Relaxed structures: W2MoGe2Si4

One point defect at a time was put into W2MoGe2Si4: W-on-Ge antisite (next to 4 Mo, 5 Si and 1 W); Mo vacancy; W-on-Mo antisite. The perfect cell has 36 atoms. Its lattice was held, and the atoms relaxed.

W2MoGe2Si4 (I4mm), relaxed in PBEsol:
{"group": "I4mm", "cell": {"a": 3.234, "c": 23.819}, "sites": [["Ge", "2a", 0, 0, 0.2207], ["Ge", "2a", 0, 0, 0.4455], ["Mo", "2a", 0, 0, 0.6651], ["Si", "2a", 0, 0, 0.1109], ["Si", "2a", 0, 0, 0.5564], ["Si", "2a", 0, 0, 0.7794], ["Si", "2a", 0, 0, 0.8871], ["W", "2a", 0, 0, 0.0018], ["W", "2a", 0, 0, 0.3334]]}

A neutral W-on-Ge antisite (next to 4 Mo, 5 Si and 1 W) in W2MoGe2Si4 (I4mm), 36-atom cell, relaxed in r2SCAN:
36
Lattice="-6.493 0 0 0 6.493 0 1.6232 1.6232 -11.9045" pbc="T T T"
W -4.869 1.624 -11.873
W -1.624 1.624 -11.865
W -4.869 4.869 -11.865
W -1.624 4.869 -11.848
Si -3.246 3.247 -10.583
Si -0.001 3.247 -10.582
Si -3.246 6.492 -10.582
Si 0 6.493 -10.586
Si -4.869 1.624 -9.308
Si -1.624 1.624 -9.296
Si -4.869 4.869 -9.296
Si -1.624 4.869 -9.267
Mo -3.255 3.238 -7.991
Mo 0.008 3.239 -7.993
Mo -3.254 6.501 -7.993
Mo 0.008 6.501 -7.995
Ge -4.87 1.623 -6.647
Ge -1.623 1.623 -6.62
Ge -4.87 4.87 -6.62
W -1.623 4.87 -6.631
Si -3.245 3.248 -5.234
Si -0.002 3.248 -5.234
Si -3.245 6.491 -5.234
Si -0.002 6.49 -5.233
W -4.869 1.624 -3.976
W -1.625 4.868 -3.995
W -1.624 1.624 -3.933
W -4.869 4.869 -3.933
Si -3.25 3.243 -2.678
Si 0.004 3.243 -2.68
Si -3.25 6.497 -2.68
Si 0.004 6.497 -2.677
Ge -4.868 1.625 -1.291
Ge -1.625 1.625 -1.29
Ge -4.868 4.868 -1.29
Ge -1.625 4.868 -1.291

A neutral W-on-Ge antisite (next to 4 Mo, 5 Si and 1 W) in W2MoGe2Si4 (I4mm), 36-atom cell, relaxed in PBEsol:
36
Lattice="-6.4681 0 0 0 6.4681 0 1.617 1.617 -11.9096" pbc="T T T"
W -4.85 1.618 -11.878
W -1.618 1.618 -11.868
W -1.618 4.85 -11.851
W -4.85 4.85 -11.868
Si -3.234 3.235 -10.582
Si -0.001 3.235 -10.581
Si -3.233 6.467 -10.581
Si 0 6.468 -10.587
Si -4.85 1.618 -9.31
Si -1.618 1.618 -9.296
Si -4.85 4.85 -9.296
Si -1.618 4.85 -9.266
Mo -3.244 3.224 -7.994
Mo 0.01 3.225 -7.995
Mo -3.243 6.478 -7.995
Mo 0.01 6.478 -7.998
Ge -4.851 1.617 -6.646
Ge -1.617 1.617 -6.623
Ge -4.851 4.851 -6.623
W -1.616 4.852 -6.633
Si -3.231 3.237 -5.245
Si -0.003 3.236 -5.245
Si -3.232 6.465 -5.245
Si -0.004 6.465 -5.244
W -4.85 1.618 -3.978
W -1.619 4.85 -4
W -1.618 1.618 -3.936
W -4.85 4.85 -3.936
Si -3.237 3.231 -2.676
Si 0.003 3.231 -2.679
Si -3.237 6.471 -2.679
Si 0.003 6.471 -2.676
Ge -4.849 1.619 -1.295
Ge -1.619 1.619 -1.295
Ge -4.849 4.849 -1.295
Ge -1.619 4.849 -1.296

A neutral Mo vacancy in W2MoGe2Si4 (I4mm), 36-atom cell, relaxed in r2SCAN:
35
Lattice="-6.493 0 0 0 6.493 0 1.6232 1.6232 -11.9045" pbc="T T T"
W -4.872 1.627 -11.86
W -1.62 1.627 -11.853
W -4.871 4.868 -11.868
W -1.62 4.867 -11.86
Si -3.245 3.247 -10.55
Si -3.246 6.493 -10.552
Si 0.001 6.494 -10.55
Si 0.003 3.249 -10.545
Si -4.872 1.625 -9.254
Si -1.623 1.623 -9.253
Si -4.874 4.866 -9.254
Si -1.621 4.867 -9.254
Mo -3.246 3.246 -7.971
Mo -3.247 6.493 -7.981
Mo 0 6.493 -7.971
Ge -4.919 1.673 -6.682
Ge -1.572 1.674 -6.681
Ge -4.918 4.822 -6.682
Ge -1.574 4.821 -6.682
Si -3.247 3.246 -5.261
Si -3.247 6.493 -5.29
Si -0.001 6.493 -5.261
Si -0.003 3.244 -5.212
W -4.871 1.623 -3.964
W -1.624 1.623 -3.956
W -4.871 4.868 -3.971
W -1.623 4.868 -3.964
Si -3.249 3.248 -2.687
Si 0.002 3.248 -2.69
Si -3.248 6.491 -2.703
Si 0.002 6.491 -2.687
Ge -4.866 1.62 -1.296
Ge -1.626 1.62 -1.281
Ge -4.866 4.873 -1.292
Ge -1.627 4.873 -1.296

A neutral Mo vacancy in W2MoGe2Si4 (I4mm), 36-atom cell, relaxed in PBEsol:
35
Lattice="-6.4681 0 0 0 6.4681 0 1.617 1.617 -11.9096" pbc="T T T"
W -4.853 1.62 -11.865
W -1.614 1.62 -11.859
W -1.614 4.849 -11.865
W -4.852 4.85 -11.873
Si -3.233 3.235 -10.554
Si 0 6.469 -10.554
Si 0.002 3.236 -10.544
Si -3.233 6.469 -10.55
Si -4.861 1.626 -9.254
Si -1.608 1.626 -9.254
Si -4.862 4.84 -9.255
Si -1.608 4.842 -9.254
Mo -3.234 3.234 -7.976
Mo -3.234 6.468 -7.983
Mo 0 6.468 -7.976
Ge -4.904 1.67 -6.684
Ge -1.562 1.672 -6.683
Ge -4.904 4.798 -6.685
Ge -1.564 4.798 -6.684
Si -3.234 3.233 -5.269
Si -3.235 6.467 -5.303
Si -0.001 6.468 -5.269
Si -0.002 3.232 -5.22
W -4.851 1.616 -3.967
W -1.619 1.615 -3.958
W -4.851 4.851 -3.972
W -1.618 4.851 -3.967
Si -3.236 3.236 -2.685
Si 0.002 3.236 -2.687
Si -3.236 6.466 -2.699
Si 0.002 6.466 -2.685
Ge -4.847 1.613 -1.3
Ge -1.621 1.614 -1.284
Ge -4.847 4.855 -1.296
Ge -1.621 4.855 -1.3

A neutral W-on-Mo antisite in W2MoGe2Si4 (I4mm), 36-atom cell, relaxed in r2SCAN:
36
Lattice="-6.493 0 0 0 6.493 0 1.6232 1.6232 -11.9045" pbc="T T T"
W -4.869 1.623 -11.864
W -1.624 1.623 -11.864
W -4.869 4.87 -11.864
W -1.624 4.87 -11.864
Si -3.246 3.247 -10.566
Si 0 3.247 -10.569
Si -3.246 6.493 -10.568
Si 0 6.493 -10.566
Si -4.87 1.623 -9.267
Si -1.623 1.623 -9.267
Si -4.87 4.87 -9.267
Si -1.623 4.87 -9.267
Mo -3.247 3.246 -7.976
W 0 3.246 -7.977
Mo -3.247 6.493 -7.976
Mo 0 6.493 -7.976
Ge -1.625 1.621 -6.65
Ge -4.868 4.872 -6.65
Ge -4.868 1.621 -6.65
Ge -1.625 4.872 -6.65
Si -3.247 3.246 -5.247
Si 0 3.246 -5.249
Si -3.247 6.493 -5.243
Si 0 6.493 -5.247
W -4.87 1.623 -3.967
W -1.623 1.623 -3.967
W -4.87 4.87 -3.967
W -1.623 4.87 -3.967
Si -3.247 3.247 -2.693
Si 0 3.247 -2.692
Si -3.246 6.493 -2.691
Si 0 6.493 -2.693
Ge -4.87 1.623 -1.292
Ge -1.623 1.623 -1.293
Ge -4.87 4.87 -1.293
Ge -1.623 4.87 -1.292

A neutral W-on-Mo antisite in W2MoGe2Si4 (I4mm), 36-atom cell, relaxed in PBEsol:
36
Lattice="-6.4681 0 0 0 6.4681 0 1.617 1.617 -11.9096" pbc="T T T"
W -4.85 1.617 -11.868
W -1.617 1.617 -11.868
W -4.85 4.852 -11.868
W -1.617 4.852 -11.868
Si -3.234 3.234 -10.566
Si 0 3.234 -10.57
Si -3.234 6.468 -10.568
Si 0 6.468 -10.566
Si -4.85 1.616 -9.271
Si -1.618 1.616 -9.271
Si -4.85 4.852 -9.271
Si -1.618 4.852 -9.271
Mo -3.234 3.234 -7.979
W 0 3.234 -7.98
Mo -3.234 6.468 -7.978
Mo 0 6.468 -7.979
Ge -4.848 1.614 -6.649
Ge -1.62 1.614 -6.649
Ge -4.848 4.854 -6.649
Ge -1.62 4.854 -6.649
Si -3.234 3.234 -5.255
Si 0 3.234 -5.257
Si -3.234 6.468 -5.251
Si 0 6.468 -5.255
W -4.851 1.617 -3.97
W -1.617 1.617 -3.97
W -4.851 4.851 -3.97
W -1.617 4.851 -3.97
Si -3.234 3.234 -2.69
Si 0 3.234 -2.689
Si -3.234 6.468 -2.688
Si 0 6.468 -2.69
Ge -4.851 1.617 -1.298
Ge -1.617 1.617 -1.299
Ge -4.851 4.851 -1.299
Ge -1.617 4.851 -1.298
